Computed properties of Y2Sc4InN7 (Cm)

The starting structure is that of ScN (Fm-3m), with 1/7 of the Sc replaced by In and 2/7 of the Sc replaced by Y in one ordered arrangement.

How was it computed?
LDA: plane-wave DFT (VASP), gave the structure
mBJ: DFT with a model potential (VASP), at the LDA geometry
PET-OMAD-S: machine-learned potential, relaxed for itself

Computing times, on virtual CPUs of a shared server
Method | k-points | Work | Runs | Total CPU time
LDA (VASP) | 7×7×3 | 5 cells of 14 atoms, relaxed | 36 | 2.4 h
mBJ (VASP) | 7×7×3 | 2 cells of 14 atoms, fixed geometry | 4 | 6.2 h
PET-OMAD-S | n/a | 5 cells of 14 atoms, relaxed, some with phonons and elastic constants | 192 | 1.1 min
This crystal was computed as one of a series. A total includes any relaxation, mostly from another method's geometry, and further runs for band edges, spin states, other properties or references, whose cells and meshes can differ.

Where are the atoms?
data_Y2Sc4InN7
_symmetry_space_group_name_H-M 'Cm'
_symmetry_Int_Tables_number 8
_cell_length_a 14.14
_cell_length_b 3.243
_cell_length_c 7.928
_cell_angle_alpha 90
_cell_angle_beta 112.38
_cell_angle_gamma 90
loop_
_atom_site_label
_atom_site_fract_x
_atom_site_fract_y
_atom_site_fract_z
N1 0.1428 0 0.9308
N2 0.7124 0 0.633
N3 0.2822 0 0.3592
N4 0.8532 0 0.0727
N5 0.4291 0 0.7673
N6 0.0061 0 0.5129
N7 0.5779 0 0.2206
Sc1 0.573 0 0.713
Sc2 0.1465 0 0.4329
Sc3 0.7125 0 0.145
Sc4 0.8548 0 0.5716
Y1 0.9993 0 0.995
Y2 0.4283 0 0.2908
In1 0.282 0 0.8552

What does the calculation predict?
Property | LDA | mBJ | PET-OMAD-S
Band gap (eV) | 0.40 | 1.43 | n/a
Formation energy (eV/atom) | −1.877 | n/a | −1.667
Volume per atom (Å³) | 12.01 | n/a | 12.25
Bulk modulus (GPa) | n/a | n/a | 183
Harmonic-mean electron mass (m_e) | 0.316 | 0.409 | n/a
Harmonic-mean hole mass (m_e) | 0.52 | 0.72 | n/a

In LDA the gap is indirect; the valence edge is mainly N p; the conduction edge is mainly Sc d and Y d.

What is known of its stability?
At 0 K, PET-OMAD-S finds no imaginary vibration in a supercell of 56 atoms.